Computed properties of LaGaGe (I41md)

LaGaGe was built from LaAlGe (I41md) by replacing Al by Ga.

How was it computed?
We optimised the atoms and lattice with plane-wave r2SCAN, keeping the symmetry. For comparison we relaxed it with PBEsol and the machine-learned potential SevenNet-l3i5.

Computing times, on virtual CPUs of a shared Intel Xeon (Granite Rapids) server
Method | k-points | One run
r2SCAN | 9×9×9 | 2.5 min on 2 CPUs
PBEsol | 9×9×9 | 2.7 min on 1 CPU
r2SCAN+SOC | 9×9×9 | 2 min on 8 CPUs
SevenNet-l3i5 | n/a | under 1 s on 1 CPU
One run is the wall time to compute the 6-atom cell from scratch, at fixed geometry with those k-points, plus any analysis of its bands, orbitals and charges, which differs between methods.

A machine-learned potential finds that this structure, once disturbed, distorts and gains at least 8 meV per atom. The density of states is a broadened average over interpolated bands, and can be 20% or more from the value at the Fermi level itself.

Where are the atoms?
data_LaGaGe
_symmetry_space_group_name_H-M 'I41md'
_symmetry_Int_Tables_number 109
_cell_length_a 4.403
_cell_length_b 4.403
_cell_length_c 14.502
_cell_angle_alpha 90
_cell_angle_beta 90
_cell_angle_gamma 90
loop_
_atom_site_label
_atom_site_fract_x
_atom_site_fract_y
_atom_site_fract_z
Ga1 0 0 0.8331
Ge1 0 0 0.6651
La1 0 0 0.2503

What does the calculation predict?
Method | Formation energy (eV/atom) | Volume per atom (Å³) | Density of states at E_F (states/eV per atom) | Highest phonon at Γ (cm⁻¹)
r2SCAN | −0.851 | 23.43 | 0.32 | n/a
PBEsol | −0.791 | 22.54 | 0.34 | 260
SevenNet-l3i5 | −0.762 | 23.61 | n/a | 230

It has no band gap in r2SCAN.

What has been measured?
The measured lattice constant a is 4.3542 Å at 300 K (Ram et al., 2023), while r2SCAN gives 4.403 Å. The measured lattice constant c is 14.581 Å at 300 K (Ram et al., 2023), while r2SCAN gives 14.502 Å. The measured volume per atom is 23.04 Å³ at 300 K (Ram et al., 2023), while r2SCAN gives 23.43 Å³.

What is known of its stability?
At 0 K, r2SCAN finds a vibration that is very soft or unstable.